Orthorhombic Hf6TeSe3 from first principles

This crystal was built from Hf3Te2 (I4/mmm) by replacing 75% of the Te by Se in an ordered pattern.

Method
The geometry is from r2SCAN+D3(BJ) (our DFT code, 500 eV cutoff) under symmetry constraints. Values from the hybrid HSE06+D3(BJ) (our DFT code) and rVV10 (our DFT code) follow a separate relaxation.

Computing times, on virtual CPUs of a shared AMD EPYC server
Method | k-points | One run
r2SCAN+D3(BJ) (our DFT code) | 6×6×6 | 3.3 min on 1 CPU
rVV10 (our DFT code) | 6×6×6 | 2.6 min on 1 CPU
r2SCAN+rVV10 (VASP) | 6×6×6 | not given
SCAN+rVV10 (VASP) | 6×6×6 | not given
HSE12s (our DFT code) | 6×6×6 | 2.3 min on 12 CPUs
HSE06+D3(BJ) (our DFT code) | 6×6×6 | 94 s on 12 CPUs
One run is the wall time to compute the 10-atom cell from scratch, at fixed geometry with those k-points, plus any analysis of its bands, orbitals and charges, which differs between methods.

HSE06+D3(BJ) (our DFT code): In tests on layered crystals, this functional made a layer's own lattice about 1% too small, and put the layers about 3% too close. HSE06+D3(BJ) tends to make a metal's bands too wide and its moments too large, so a GGA is often nearer to measurement. The density of states is a broadened average over interpolated bands, and can be 20% or more from the value at the Fermi level itself.

Properties
Formation energy (eV/atom): r2SCAN+D3(BJ) gives −0.990, HSE06+D3(BJ) gives −1.041, rVV10 gives −0.780
Volume per atom (Å³): r2SCAN+D3(BJ) gives 22.15, HSE06+D3(BJ) gives 20.69, rVV10 gives 23.13
Bulk modulus (GPa): rVV10 gives 56
Density of states within 0.4 eV of E_F (states/eV per atom): r2SCAN+D3(BJ) gives 0.35, HSE06+D3(BJ) gives 0.28, rVV10 gives 0.46

It has no band gap in r2SCAN+D3(BJ), and the states at the Fermi level are mainly Hf d. It has none in HSE12s or HSE06+D3(BJ) either.

Stability
At 0 K, r2SCAN+D3(BJ) finds no imaginary vibration at the zone centre. Its r2SCAN+D3(BJ) energy of mixing from Hf3Te2 and Hf3Se2 in the I4/mmm structure is +9 meV/atom.

Structure
{"space_group": "Amm2 (No. 38)", "abc_angstrom": [5.046, 5.045, 17.399], "angles": [90, 90, 90], "sites": [["Se", "2a", 0, 0, 0.8369], ["Se", "2b", 0.5, 0, 0.3364], ["Se", "2b", 0.5, 0, 0.6595], ["Te", "2a", 0, 0, 0.1793], ["Hf", "2a", 0, 0, 0.9998], ["Hf", "2b", 0.5, 0, 0.4983], ["Hf", "2a", 0, 0, 0.5998], ["Hf", "2b", 0.5, 0, 0.0999], ["Hf", "2b", 0.5, 0, 0.895], ["Hf", "2a", 0, 0, 0.3949]]}